Tetragonal Sm2Mn10Ir from first principles

The starting structure is that of Ce2NiGa10 (I4/mmm), with Ce replaced by Sm, Ga replaced by Mn, and Ni replaced by Ir.

Method
VASP relaxed the atoms and the lattice in PBE, with PBE PAW potentials (Mn_pv, Sm_3, Ir), a 520 eV cutoff, Gaussian smearing of 0.1 eV and 7×7×1 k-points along the computed cell's own vectors. The spins are collinear and spin–orbit coupling is left out, so no moment has an orbital part. An atom's moment is the part within a sphere round it, so the atoms' moments needn't add up to the cell's. In a test, such moments on V to Ni lay typically 0.2 to 0.4 μB from measured ordered moments. In a test, a search of spin orders like the one below ended with antiparallel spins for three in four known antiferromagnets, and with parallel ones for seven in eight ferromagnets.

Computing times, on virtual CPUs of a shared Intel Xeon server
Method | k-points | Work | Runs | Total CPU time
PBE (VASP) | 7×7×1 | 1 cell of 26 atoms, relaxed | 11 | 33 h
A total includes any relaxation, mostly from another method's geometry, and further runs for band edges, spin states, other properties or references, whose cells and meshes can differ.

The 4f electrons of Sm are frozen in the core, as in Sm³⁺, so no computed moment includes theirs. By Hund's rules the free ion has 0.71 μB, from spin and orbit together, and a crystal's field can lower that. The PBE formation energy is against the pure elements, each relaxed by the same method, and has no fitted corrections. In a test on known compounds, such values lay typically 0.05 eV per atom from measured enthalpies, and over 0.18 in one case of ten.

Results
Net spin moment of the 26-atom cell, without the 4f electrons of Sm: PBE gives 0.00 μB
Formation energy: PBE gives 0.151 eV/atom
Volume: PBE gives 16.07 Å³ per atom

In PBE the state given has antiparallel spins that cancel, and no gap or one of under 0.1 eV. Its spins started with sizes of 4 μB on Mn. The cell was doubled to hold this order. The crystal was first relaxed from a start with parallel spins, and two other patterns of signs were then tried at that geometry. The lower lay 77 meV per atom of Mn below the first state, so it was relaxed in its turn and is the one given. The first had antiparallel spins that don't cancel, with a net moment of 15.16 μB for this cell. An order that wasn't tried may lie lower. The relaxation kept the symmetry of the atoms and their starting spins. Any distortions of under 0.02 Å were then averaged out.

As the formation energy is positive, the crystal is unstable against its elements in this method.

Structure
The crystal is tetragonal (I4/mmm). Its 26-atom cell in extended XYZ format, in Å:
26
Lattice="0 -4.0859 0 -4.0859 0 0 0 0 -25.0194" pbc="T T T"
Mn 0 0 -5.122
Mn 0 -2.043 -6.255
Mn -2.043 0 -6.255
Mn 0 -2.043 -1.45
Mn -2.043 0 -1.45
Mn -2.043 0 -11.059
Mn 0 -2.043 -11.059
Mn -2.043 -2.043 -9.769
Mn 0 0 -2.74
Mn -2.043 -2.043 -7.387
Mn -2.043 -2.043 -17.632
Mn -2.043 0 -18.765
Mn 0 -2.043 -18.765
Mn -2.043 0 -13.96
Mn 0 -2.043 -13.96
Mn 0 -2.043 -23.569
Mn -2.043 0 -23.569
Mn 0 0 -22.279
Mn -2.043 -2.043 -15.25
Mn 0 0 -19.897
Sm 0 0 -8.62
Sm -2.043 -2.043 -3.889
Sm -2.043 -2.043 -21.13
Sm 0 0 -16.399
Ir -2.043 -2.043 0
Ir 0 0 -12.51

Spin moments in μB, without the 4f electrons of Sm, in the same order of atoms:
PBE: 1.76 −1.68 −1.68 2.83 2.83 2.83 2.83 −2.44 −2.44 1.76 −1.76 1.68 1.68 −2.84 −2.84 −2.84 −2.84 2.44 2.44 −1.76 0.02 0.02 −0.02 −0.02 0.00 0.00